Relaxed structures: LiTiO2

The amount of Pb in LiTiO2 was varied, by putting it in place of one Li atom in cells of 32 and 16 atoms. In each cell the atoms and the lattice relaxed.

Pb substituting for Li in LiTiO2 (I41/amd), 12.5% Pb, relaxed in PBE (VASP):
{"group": "I-42m", "cell": {"a": 5.924, "c": 17.487}, "sites": [["Li", "2a", 0, 0, 0], ["Li", "4d", 0, 0.5, 0.25], ["Li", "8i", 0.2451, 0.2451, 0.6339], ["O", "4e", 0, 0, 0.1267], ["O", "4e", 0, 0, 0.3615], ["O", "8h", 0, 0.5, 0.1238], ["O", "8i", 0.2232, 0.2232, 0.9959], ["O", "8i", 0.2457, 0.2457, 0.2515], ["Pb", "2b", 0, 0, 0.5], ["Ti", "4c", 0, 0.5, 0], ["Ti", "4e", 0, 0, 0.2463], ["Ti", "8i", 0.2366, 0.2366, 0.8712]]}
